Relaxed structures: GeTe2

Films of GeTe2 with (001) faces were cut to different thicknesses. Each has the bulk's composition, and bare surfaces. The in-plane lattice was held at the bulk's, and all atoms relaxed.

GeTe2 (C2/c), relaxed in r2SCAN:
{"group": "C2/c", "cell": {"a": 11.225, "b": 6.95, "c": 6.735, "beta": 119.53}, "sites": [["Ge", "4e", 0, 0.0004, 0.75], ["Te", "8f", 0.1344, 0.2156, 0.11]]}

GeTe2 (C2/c), relaxed in PBEsol:
{"group": "C2/c", "cell": {"a": 10.782, "b": 6.527, "c": 6.655, "beta": 120.21}, "sites": [["Ge", "4e", 0, 0.0038, 0.25], ["Te", "8f", 0.1432, 0.2351, 0.1109]]}

The (001) surface of GeTe2 (C2/c), 11.5 Å film, relaxed in r2SCAN:
12
Lattice="6.5977 0.073 0 -3.0067 5.8732 0 0 0 23.2199" pbc="T T F"
Te 3.759 3.909 6.822
Ge 6.227 0.536 7.36
Te 3.532 1.23 7.84
Te 0.43 1.534 9.655
Ge 4.526 1.686 10.254
Te 3.554 3.874 11.283
Te 0.674 5.745 11.936
Ge 2.709 2.059 12.966
Te 0.208 2.138 13.565
Te 3.703 2.515 15.379
Ge 1.008 3.209 15.86
Te 0.469 5.71 16.398

The (001) surface of GeTe2 (C2/c), 11.5 Å film, relaxed in PBEsol:
12
Lattice="6.2973 0.0094 0 -2.9231 5.5777 0 0 0 23.2199" pbc="T T F"
Te 3.835 3.673 6.794
Ge -0.147 0.582 7.371
Te 3.427 1.106 7.882
Te 0.62 1.51 9.755
Ge 4.397 1.593 10.317
Te 3.359 3.808 11.332
Te 0.59 5.244 11.888
Ge 2.476 1.881 12.903
Te -0.045 1.955 13.465
Te 3.446 2.368 15.338
Ge 0.722 2.883 15.849
Te 0.115 5.379 16.426

The (001) surface of GeTe2 (C2/c), 14.4 Å film, relaxed in r2SCAN:
15
Lattice="6.5977 0.073 0 -3.0067 5.8732 0 0 0 26.0945" pbc="T T F"
Te 3.595 3.616 6.852
Ge 6.062 0.248 7.353
Te 3.382 0.886 7.813
Te 0.278 1.426 9.539
Ge 4.374 1.544 10.187
Te 3.395 3.804 10.986
Te 0.722 5.859 12.175
Ge 2.857 2.296 13.047
Te 0.406 1.993 13.92
Te 3.941 3.474 15.109
Ge 1.485 3.289 15.908
Te 0.281 5.482 16.556
Te 1.363 2.105 18.282
Ge -0.448 4.179 18.742
Te 3.681 3.564 19.243

The (001) surface of GeTe2 (C2/c), 14.4 Å film, relaxed in PBEsol:
15
Lattice="6.2973 0.0094 0 -2.9231 5.5777 0 0 0 26.0945" pbc="T T F"
Te 3.707 3.288 6.931
Ge 5.993 0.228 7.444
Te 3.268 0.661 7.886
Te 0.46 1.348 9.728
Ge 4.227 1.329 10.289
Te 3.238 3.627 11.029
Te 0.649 5.282 12.234
Ge 2.649 2.05 13.047
Te 0.144 1.775 13.86
Te 3.771 3.305 15.065
Ge 1.277 3.111 15.805
Te 0.124 5.363 16.367
Te 1.131 1.951 18.209
Ge -0.52 4.161 18.651
Te 3.252 3.563 19.163

The (001) surface of GeTe2 (C2/c), 17.2 Å film, relaxed in r2SCAN:
18
Lattice="6.5977 0.073 0 -3.0067 5.8732 0 0 0 28.9692" pbc="T T F"
Te 3.85 4.223 6.802
Ge -0.287 0.776 7.339
Te 3.612 1.525 7.783
Te 0.5 1.909 9.607
Ge 4.589 2.048 10.191
Te 3.608 4.252 11.149
Te 3.785 0.309 11.953
Ge 2.894 2.542 12.995
Te 0.388 2.291 13.662
Te 3.868 3.254 15.307
Ge 1.361 3.003 15.974
Te 0.47 5.236 17.016
Te 0.647 1.293 17.821
Ge -0.334 3.497 18.778
Te 3.755 3.636 19.362
Te 0.643 4.02 21.186
Ge -2.055 4.696 21.63
Te 0.405 1.323 22.167

The (001) surface of GeTe2 (C2/c), 17.2 Å film, relaxed in PBEsol:
18
Lattice="6.2973 0.0094 0 -2.9231 5.5777 0 0 0 28.9692" pbc="T T F"
Te 4.026 3.913 6.874
Ge 0.025 0.825 7.449
Te 3.587 1.323 7.894
Te 0.774 1.841 9.8
Ge 4.538 1.881 10.318
Te 3.526 4.121 11.231
Te 3.711 0.052 11.999
Ge 2.778 2.329 13.018
Te 0.242 2.117 13.643
Te 3.77 3.085 15.327
Ge 1.233 2.873 15.951
Te 0.301 5.15 16.971
Te 0.486 1.081 17.738
Ge -0.527 3.321 18.651
Te 3.238 3.361 19.169
Te 0.424 3.879 21.075
Ge 3.987 4.377 21.52
Te -0.015 1.289 22.095

The (001) surface of GeTe2 (C2/c), 20.1 Å film, relaxed in r2SCAN:
21
Lattice="6.5977 0.073 0 -3.0067 5.8732 0 0 0 31.8438" pbc="T T F"
Te 3.581 3.758 6.791
Ge 6.046 0.384 7.313
Te 3.36 1.037 7.759
Te 0.25 1.52 9.53
Ge 4.342 1.648 10.146
Te 3.362 3.888 11.005
Te 0.609 5.884 12.037
Ge 2.736 2.294 12.977
Te 0.262 2.004 13.764
Te 3.761 3.305 15.144
Ge 1.283 3.058 15.922
Te 0.348 5.366 16.7
Te 0.826 1.663 18.08
Ge -0.07 3.988 18.867
Te 4.098 3.777 19.807
Te 1.05 5.284 20.839
Ge -1.389 5.109 21.698
Te 0.403 1.428 22.314
Te -1.472 3.955 24.085
Ge 6.304 0.229 24.531
Te 0.833 5.418 25.052

The (001) surface of GeTe2 (C2/c), 20.1 Å film, relaxed in PBEsol:
21
Lattice="6.2973 0.0094 0 -2.9231 5.5777 0 0 0 31.8438" pbc="T T F"
Te 3.772 3.403 6.907
Ge 6.063 0.334 7.452
Te 3.332 0.792 7.889
Te 0.52 1.412 9.765
Ge 4.285 1.418 10.3
Te 3.287 3.692 11.113
Te 0.619 5.272 12.121
Ge 2.616 2.016 13.027
Te 0.105 1.76 13.78
Te 3.68 3.084 15.164
Ge 1.173 2.839 15.922
Te 0.223 5.171 16.68
Te 0.716 1.391 18.064
Ge -0.226 3.732 18.817
Te 3.585 3.48 19.722
Te 0.945 5.107 20.731
Ge -1.533 4.931 21.543
Te 0.215 1.597 22.079
Te -1.643 3.797 23.955
Ge 5.9 0.432 24.392
Te 0.463 5.402 24.937
